Relaxed structures: CaLa2RhO6

Biaxial strain was applied to CaLa2RhO6 in the (0001) plane. Positive strain is tensile. The atoms and the rest of the lattice relaxed, so that the only stress is the imposed one.

CaLa2RhO6 (R-3), spin-polarized, relaxed in r2SCAN:
{"group": "R-3", "cell": {"a": 5.895, "c": 13.575}, "sites": [["Ca", "3a", 0, 0, 0], ["La", "6c", 0, 0, 0.2613], ["O", "18f", 0.0321, 0.4183, 0.2502], ["Rh", "3b", 0, 0, 0.5]]}

CaLa2RhO6 (R-3), -0.75% biaxial strain in the (0001) plane, spin-polarized, relaxed in r2SCAN:
{"group": "R-3", "cell": {"a": 5.851, "c": 13.665}, "sites": [["Ca", "3a", 0, 0, 0], ["La", "6c", 0, 0, 0.2601], ["O", "18f", 0.0307, 0.4189, 0.2498], ["Rh", "3b", 0, 0, 0.5]]}

CaLa2RhO6 (R-3), -0.75% biaxial strain in the (0001) plane, spin-polarized, relaxed in PBEsol:
{"group": "R-3", "cell": {"a": 5.824, "c": 13.53}, "sites": [["Ca", "3a", 0, 0, 0], ["La", "6c", 0, 0, 0.2618], ["O", "18f", 0.0318, 0.4189, 0.2506], ["Rh", "3b", 0, 0, 0.5]]}

CaLa2RhO6 (R-3), -1.5% biaxial strain in the (0001) plane, spin-polarized, relaxed in r2SCAN:
{"group": "R-3", "cell": {"a": 5.806, "c": 13.764}, "sites": [["Ca", "3a", 0, 0, 0], ["La", "6c", 0, 0, 0.2588], ["O", "18f", 0.0292, 0.4195, 0.2493], ["Rh", "3b", 0, 0, 0.5]]}

CaLa2RhO6 (R-3), -1.5% biaxial strain in the (0001) plane, spin-polarized, relaxed in PBEsol:
{"group": "R-3", "cell": {"a": 5.78, "c": 13.626}, "sites": [["Ca", "3a", 0, 0, 0], ["La", "6c", 0, 0, 0.2606], ["O", "18f", 0.0305, 0.4196, 0.2502], ["Rh", "3b", 0, 0, 0.5]]}

CaLa2RhO6 (R-3), -2.25% biaxial strain in the (0001) plane, spin-polarized, relaxed in r2SCAN:
{"group": "R-3", "cell": {"a": 5.762, "c": 13.871}, "sites": [["Ca", "3a", 0, 0, 0], ["La", "6c", 0, 0, 0.2572], ["O", "18f", 0.0276, 0.4202, 0.2488], ["Rh", "3b", 0, 0, 0.5]]}

CaLa2RhO6 (R-3), -2.25% biaxial strain in the (0001) plane, spin-polarized, relaxed in PBEsol:
{"group": "R-3", "cell": {"a": 5.736, "c": 13.73}, "sites": [["Ca", "3a", 0, 0, 0], ["La", "6c", 0, 0, 0.2593], ["O", "18f", 0.0291, 0.4205, 0.2498], ["Rh", "3b", 0, 0, 0.5]]}

CaLa2RhO6 (R-3), -2.25% biaxial strain in the (0001) plane, other dimensions held, spin-polarized, relaxed in r2SCAN:
{"group": "R-3", "cell": {"a": 5.762, "c": 13.575}, "sites": [["Ca", "3a", 0, 0, 0], ["La", "6c", 0, 0, 0.2567], ["O", "18f", 0.0267, 0.4195, 0.2489], ["Rh", "3b", 0, 0, 0.5]]}

CaLa2RhO6 (R-3), -2.25% biaxial strain in the (0001) plane, other dimensions held, spin-polarized, relaxed in PBEsol:
{"group": "R-3", "cell": {"a": 5.736, "c": 13.44}, "sites": [["Ca", "3a", 0, 0, 0], ["La", "6c", 0, 0, 0.2581], ["O", "18f", 0.0276, 0.4194, 0.2496], ["Rh", "3b", 0, 0, 0.5]]}
